Computed properties of LiBaBiTeO6 (F-43m)

LiBaBiTeO6 was derived from LiBaPrTeO6 (F-43m) by replacing Pr by Bi.

How was it computed?
The geometry is from PBE (VASP, 520 eV cutoff) under symmetry constraints. Single-point runs followed with the hybrid HSE03 (our DFT code). Values from the machine-learned potential SevenNet-l3i5 and r2SCAN (our DFT code) follow a separate relaxation.

Computing times, on virtual CPUs of a shared Intel Xeon (Granite Rapids) server
Method | k-points | One run
PBE (VASP) | 7×7×7 | not given
r2SCAN (our DFT code) | 7×7×7 | 25 s on 1 CPU
HSE03 (our DFT code) | 4×4×4 | 4.1 min on 1 CPU
SevenNet-l3i5 | n/a | under 1 s on 1 CPU
One run is the wall time to compute the 10-atom cell from scratch, at fixed geometry with those k-points, plus any analysis of its bands, orbitals and charges, which differs between methods.

A machine-learned potential finds that this structure, once disturbed, distorts and gains at least 115 meV per atom. Spin-orbit coupling is left out of the properties listed below, though the crystal holds Bi and Te.

Where are the atoms?
data_LiBaBiTeO6
_symmetry_space_group_name_H-M 'F-43m'
_symmetry_Int_Tables_number 216
_cell_length_a 8.057
_cell_length_b 8.057
_cell_length_c 8.057
_cell_angle_alpha 90
_cell_angle_beta 90
_cell_angle_gamma 90
loop_
_atom_site_label
_atom_site_fract_x
_atom_site_fract_y
_atom_site_fract_z
Li1 0 0 0
O1 0 0 0.259
Te1 0 0 0.5
Ba1 0.25 0.25 0.25
Bi1 0.25 0.25 0.75

Li has 6 O at 2.09 Å; Te has 6 O at 1.94 Å.

What is known of its stability?
At 0 K, PBE in our DFT code finds it unstable, with imaginary vibration at the zone centre (down to 231i cm⁻¹).

What does the calculation predict?
Property | PBE | HSE03 | SevenNet-l3i5 | r2SCAN
Band gap (eV) | 1.57 | 2.56 | n/a | 2.09
Formation energy (eV/atom) | −1.621 | n/a | −1.589 | −1.757
Volume per atom (Å³) | 13.07 | n/a | 13.13 | 12.67
Harmonic-mean electron mass (m_e) | 0.308 | n/a | n/a | 0.317
Highest TO phonon at Γ (cm⁻¹) | n/a | n/a | 693 | 736

In PBE the gap is nearly direct; the valence edge is mainly O p; the conduction edge is mainly Bi p.